Relaxed structures: Ca4Pt2Pd

The outermost plane of Ca on both faces of a (0001) film of Ca4Pt2Pd was replaced by Mg, Sr or La. The film has 7 atoms in its cell. They relaxed, at the in-plane lattice that an earlier step gave it.

A (0001) film of Ca4Pt2Pd, about 8 Å thick (on the ordered crystal's own axes), relaxed in PBEsol (GPAW):
7
Lattice="4.8733 0 0 -2.4366 4.2204 0 0 0 18.976" pbc="T T F"
Ca 2.437 1.407 6.492
Pt 0 0 7.559
Ca 0 2.814 8.505
Pd 2.437 1.407 9.488
Ca 0 0 10.471
Pt 0 2.814 11.417
Ca 2.437 1.407 12.484

A (0001) film of Ca4Pt2Pd, about 8 Å thick (on the ordered crystal's own axes), relaxed in r2SCAN (VASP):
7
Lattice="4.8733 0 0 -2.4366 4.2204 0 0 0 18.976" pbc="T T F"
Ca 2.437 1.407 6.425
Pt 0 0 7.519
Ca 0 2.814 8.49
Pd 2.437 1.407 9.488
Ca 0 0 10.486
Pt 0 2.814 11.457
Ca 2.437 1.407 12.551

A (0001) film of Ca4Pt2Pd, about 8 Å thick (on the ordered crystal's own axes), relaxed in mBEEF (VASP):
7
Lattice="4.8733 0 0 -2.4366 4.2204 0 0 0 18.976" pbc="T T F"
Ca 2.437 1.407 6.367
Pt 0 0 7.475
Ca 0 2.814 8.49
Pd 2.437 1.407 9.488
Ca 0 0 10.486
Pt 0 2.814 11.501
Ca 2.437 1.407 12.609

A (0001) film of Ca4Pt2Pd, about 8 Å thick (on the ordered crystal's own axes), with Mg for the outermost Ca, relaxed in PBEsol (GPAW):
7
Lattice="4.8733 0 0 -2.4366 4.2204 0 0 0 18.9698" pbc="T T F"
Mg 2.437 1.407 6.847
Pt 0 0 7.593
Ca 0 2.814 8.464
Pd 2.437 1.407 9.485
Ca 0 0 10.506
Pt 0 2.814 11.376
Mg 2.437 1.407 12.123

A (0001) film of Ca4Pt2Pd, about 8 Å thick (on the ordered crystal's own axes), with Mg for the outermost Ca, relaxed in r2SCAN (VASP):
7
Lattice="4.8733 0 0 -2.4366 4.2204 0 0 0 18.9698" pbc="T T F"
Mg 2.437 1.407 6.828
Pt 0 0 7.551
Ca 0 2.814 8.459
Pd 2.437 1.407 9.485
Ca 0 0 10.511
Pt 0 2.814 11.419
Mg 2.437 1.407 12.142

A (0001) film of Ca4Pt2Pd, about 8 Å thick (on the ordered crystal's own axes), with Mg for the outermost Ca, relaxed in mBEEF (VASP):
7
Lattice="4.8733 0 0 -2.4366 4.2204 0 0 0 18.9698" pbc="T T F"
Mg 2.437 1.407 6.838
Pt 0 0 7.5
Ca 0 2.814 8.465
Pd 2.437 1.407 9.485
Ca 0 0 10.504
Pt 0 2.814 11.47
Mg 2.437 1.407 12.132

A (0001) film of Ca4Pt2Pd, about 8 Å thick (on the ordered crystal's own axes), with Sr for the outermost Ca, relaxed in PBEsol (GPAW):
7
Lattice="4.8733 0 0 -2.4366 4.2204 0 0 0 18.9698" pbc="T T F"
Sr 2.437 1.407 6.26
Pt 0 0 7.565
Ca 0 2.814 8.496
Pd 2.437 1.407 9.485
Ca 0 0 10.474
Pt 0 2.814 11.405
Sr 2.437 1.407 12.71

A (0001) film of Ca4Pt2Pd, about 8 Å thick (on the ordered crystal's own axes), with Sr for the outermost Ca, relaxed in r2SCAN (VASP):
7
Lattice="4.8733 0 0 -2.4366 4.2204 0 0 0 18.9698" pbc="T T F"
Sr 2.437 1.407 6.177
Pt 0 0 7.525
Ca 0 2.814 8.48
Pd 2.437 1.407 9.485
Ca 0 0 10.49
Pt 0 2.814 11.445
Sr 2.437 1.407 12.793

A (0001) film of Ca4Pt2Pd, about 8 Å thick (on the ordered crystal's own axes), with Sr for the outermost Ca, relaxed in mBEEF (VASP):
7
Lattice="4.8733 0 0 -2.4366 4.2204 0 0 0 18.9698" pbc="T T F"
Sr 2.437 1.407 6.149
Pt 0 0 7.479
Ca 0 2.814 8.483
Pd 2.437 1.407 9.485
Ca 0 0 10.487
Pt 0 2.814 11.49
Sr 2.437 1.407 12.821
